Magnetic moments of Cs2Mn4Zn2O7 (P42/mnm)

The starting structure is that of K2Zn6O7 (P42nm), with the Zn on one of its sites replaced by Mn, and K replaced by Cs.

VASP relaxed the atoms and the lattice in PBE+U, with PBE PAW potentials (O, Mn_pv, Zn, Cs_sv), a 520 eV cutoff, Gaussian smearing of 0.05 eV, U = 3.9 eV on Mn d and 2×2×6 k-points along the computed cell's own vectors. r2SCAN was run once at that geometry, with no U, from the same starting spins. The spins are collinear and spin–orbit coupling is left out, so no moment has an orbital part. An atom's moment is the part within a sphere round it, so the atoms' moments needn't add up to the cell's. In a test, such moments on V to Ni lay typically 0.2 to 0.4 μB from measured ordered moments. In a test, a search of spin orders like the one below ended with antiparallel spins for three in four known antiferromagnets, and with parallel ones for seven in eight ferromagnets.

Computing times, on virtual CPUs of a shared server
Method | k-points | Work | Runs | Total CPU time
PBE+U (VASP) | 2×2×6 | 1 cell of 30 atoms, relaxed | 7 | 5.1 h
r2SCAN (VASP) | 2×2×6 | 1 cell of 30 atoms, fixed geometry | 1 | 1.8 h
A total includes any relaxation, mostly from another method's geometry, and further runs for band edges, spin states, other properties or references, whose cells and meshes can differ.

A machine-learned potential finds that the relaxed structure, once disturbed, distorts and gains about 14 meV per atom or more. The PBE+U formation energy is against the pure elements, each relaxed by the same method but with no U on Mn. It includes the fitted corrections of Wang et al. (2021) that the Materials Project uses: −0.687 eV for each O and −1.668 eV for each Mn. In a test on known compounds, such values lay typically 0.05 eV per atom from measured enthalpies, and over 0.18 in one case of ten. It doesn't show whether the crystal is stable against other compounds.

Property | Method and value
Net spin moment of the 30-atom cell | PBE+U gives 0.00 μB, r2SCAN gives 0.00 μB
Formation energy | PBE+U gives −1.756 eV/atom
Volume | PBE+U gives 15.63 Å³ per atom

In PBE+U the state given has antiparallel spins that cancel, and a gap at the computed k-points. Its spins started with sizes of 5 μB on Mn. The crystal was first relaxed from a start with parallel spins, and two other patterns of signs were then tried at that geometry. The lower lay 63 meV per atom of Mn below the first state, so it was relaxed in its turn and is the one given. The first had parallel spins, with a net moment of 39.99 μB for this cell. An order that wasn't tried may lie lower. The relaxation kept the symmetry of the atoms and their starting spins. Any distortions of under 0.02 Å were then averaged out. The crystal started in the space group P42nm and ended in P42/mnm. That change may belong to this one state at 0 K, and need not be seen in a sample.

The crystal is tetragonal (P42/mnm). Its 30-atom cell in JSON:
{"lattice_angstrom": [[11.4096, 0.0, 0.0], [0.0, 11.4096, 0.0], [0.0, 0.0, 3.6029]], "species": ["O", "O", "O", "O", "O", "O", "O", "O", "O", "O", "O", "O", "O", "O", "Mn", "Mn", "Mn", "Mn", "Mn", "Mn", "Mn", "Mn", "Zn", "Zn", "Zn", "Zn", "Cs", "Cs", "Cs", "Cs"], "fractional": [[0.9991, 0.318, 0.5009], [0.182, 0.4991, 0.0009], [0.318, 0.9991, 0.5009], [0.818, 0.5009, 0.0009], [0.679, 0.321, 0.5009], [0.5, 0.5, 0.0009], [0.179, 0.179, 0.0009], [0.321, 0.679, 0.5009], [0.821, 0.821, 0.0009], [0.0009, 0.682, 0.5009], [0.5009, 0.818, 0.0009], [0.0, 0.0, 0.5009], [0.682, 0.0009, 0.5009], [0.4991, 0.182, 0.0009], [0.5838, 0.1529, 0.5009], [0.0838, 0.3471, 0.0009], [0.1529, 0.5838, 0.5009], [0.9162, 0.6529, 0.0009], [0.3471, 0.0838, 0.0009], [0.4162, 0.8471, 0.5009], [0.6529, 0.9162, 0.0009], [0.8471, 0.4162, 0.5009], [0.8808, 0.8808, 0.5009], [0.6192, 0.3808, 0.0009], [0.1192, 0.1192, 0.5009], [0.3808, 0.6192, 0.0009], [0.3558, 0.3558, 0.5009], [0.8558, 0.1442, 0.0009], [0.6442, 0.6442, 0.5009], [0.1442, 0.8558, 0.0009]]}

Spin moments in μB, in the same order of atoms:
PBE+U: 0.02 −0.02 −0.02 −0.02 0.00 0.00 0.00 0.00 0.00 0.02 0.02 0.00 −0.02 0.02 4.54 4.54 −4.54 4.54 −4.54 4.54 −4.54 −4.54 0.00 0.00 0.00 0.00 0.00 0.00 0.00 0.00
r2SCAN: 0.04 −0.04 −0.04 −0.04 0.00 0.00 0.00 0.00 0.00 0.04 0.04 0.00 −0.04 0.04 4.41 4.41 −4.41 4.41 −4.41 4.41 −4.41 −4.41 0.00 0.00 0.00 0.00 0.00 0.00 0.00 0.00